Relaxed structures: Ba2Sc2O5

Hydrostatic pressure was applied to Ba2Sc2O5. The atoms and the lattice relaxed at each pressure.

Ba2Sc2O5 (Pbam), at 2 GPa, relaxed in HSE06 (VASP):
{"group": "Pbam", "cell": {"a": 5.931, "b": 11.737, "c": 3.967}, "sites": [["Ba", "4g", 0.234, 0.1262, 0], ["O", "2b", 0, 0, 0.5], ["O", "4g", 0.1898, 0.4028, 0], ["O", "4h", 0.0225, 0.7412, 0.5], ["Sc", "4h", 0.2385, 0.8678, 0.5]]}

Ba2Sc2O5 (Pbam), at 2 GPa, relaxed in PBEsol (VASP):
{"group": "Pbam", "cell": {"a": 5.888, "b": 11.653, "c": 3.946}, "sites": [["Ba", "4g", 0.2314, 0.1271, 0], ["O", "2b", 0, 0, 0.5], ["O", "4g", 0.186, 0.4037, 0], ["O", "4h", 0.0256, 0.7413, 0.5], ["Sc", "4h", 0.2418, 0.8689, 0.5]]}

Ba2Sc2O5 (Pbam), at 2 GPa, relaxed in r2SCAN (VASP):
{"group": "Pbam", "cell": {"a": 5.934, "b": 11.738, "c": 3.988}, "sites": [["Ba", "4g", 0.2314, 0.1271, 0], ["O", "2b", 0, 0, 0.5], ["O", "4g", 0.1896, 0.4023, 0], ["O", "4h", 0.0246, 0.7411, 0.5], ["Sc", "4h", 0.2405, 0.8684, 0.5]]}

Ba2Sc2O5 (Pbam), at 4 GPa, relaxed in HSE06 (VASP):
{"group": "Pbam", "cell": {"a": 5.893, "b": 11.661, "c": 3.952}, "sites": [["Ba", "4g", 0.2315, 0.1269, 0], ["O", "2b", 0, 0, 0.5], ["O", "4g", 0.1879, 0.4033, 0], ["O", "4h", 0.0251, 0.7408, 0.5], ["Sc", "4h", 0.2411, 0.8685, 0.5]]}

Ba2Sc2O5 (Pbam), at 4 GPa, relaxed in PBEsol (VASP):
{"group": "Pbam", "cell": {"a": 5.849, "b": 11.572, "c": 3.933}, "sites": [["Ba", "4g", 0.2286, 0.1278, 0], ["O", "2b", 0, 0, 0.5], ["O", "4g", 0.1841, 0.4041, 0], ["O", "4h", 0.0286, 0.7408, 0.5], ["Sc", "4h", 0.2447, 0.8696, 0.5]]}

Ba2Sc2O5 (Pbam), at 4 GPa, relaxed in r2SCAN (VASP):
{"group": "Pbam", "cell": {"a": 5.895, "b": 11.658, "c": 3.973}, "sites": [["Ba", "4g", 0.2288, 0.1278, 0], ["O", "2b", 0, 0, 0.5], ["O", "4g", 0.1876, 0.4028, 0], ["O", "4h", 0.0274, 0.7407, 0.5], ["Sc", "4h", 0.2433, 0.8691, 0.5]]}

Ba2Sc2O5 (Pbam), at 6 GPa, relaxed in HSE06 (VASP):
{"group": "Pbam", "cell": {"a": 5.857, "b": 11.586, "c": 3.939}, "sites": [["Ba", "4g", 0.229, 0.1276, 0], ["O", "2b", 0, 0, 0.5], ["O", "4g", 0.1861, 0.4037, 0], ["O", "4h", 0.0279, 0.7405, 0.5], ["Sc", "4h", 0.2437, 0.8691, 0.5]]}

Ba2Sc2O5 (Pbam), at 6 GPa, relaxed in PBEsol (VASP):
{"group": "Pbam", "cell": {"a": 5.813, "b": 11.494, "c": 3.922}, "sites": [["Ba", "4g", 0.2257, 0.1286, 0], ["O", "2b", 0, 0, 0.5], ["O", "4g", 0.1823, 0.4045, 0], ["O", "4h", 0.0316, 0.7405, 0.5], ["Sc", "4h", 0.2476, 0.8703, 0.5]]}

Ba2Sc2O5 (Pbam), at 8 GPa, relaxed in HSE06 (VASP) (doubtful: two programs disagree under PBEsol):
{"group": "Pbam", "cell": {"a": 5.823, "b": 11.513, "c": 3.927}, "sites": [["Ba", "4g", 0.2266, 0.1283, 0], ["O", "2b", 0, 0, 0.5], ["O", "4g", 0.1845, 0.404, 0], ["O", "4h", 0.0306, 0.7401, 0.5], ["Sc", "4h", 0.2463, 0.8698, 0.5]]}

Ba2Sc2O5 (Pbam), at 8 GPa, relaxed in PBEsol (VASP) (doubtful: two programs disagree under PBEsol):
{"group": "Pbam", "cell": {"a": 5.777, "b": 11.416, "c": 3.914}, "sites": [["Ba", "4g", 0.2228, 0.1293, 0], ["O", "2b", 0, 0, 0.5], ["O", "4g", 0.1807, 0.4047, 0], ["O", "4h", 0.0348, 0.7401, 0.5], ["Sc", "4h", 0.2495, 0.371, 0.5]]}

Ba2Sc2O5 (Pbam), at 8 GPa, relaxed in r2SCAN (VASP) (doubtful: two programs disagree under PBEsol):
{"group": "Pbam", "cell": {"a": 5.824, "b": 11.506, "c": 3.952}, "sites": [["Ba", "4g", 0.2235, 0.1291, 0], ["O", "2b", 0, 0, 0.5], ["O", "4g", 0.1842, 0.4035, 0], ["O", "4h", 0.0333, 0.7399, 0.5], ["Sc", "4h", 0.2487, 0.8704, 0.5]]}
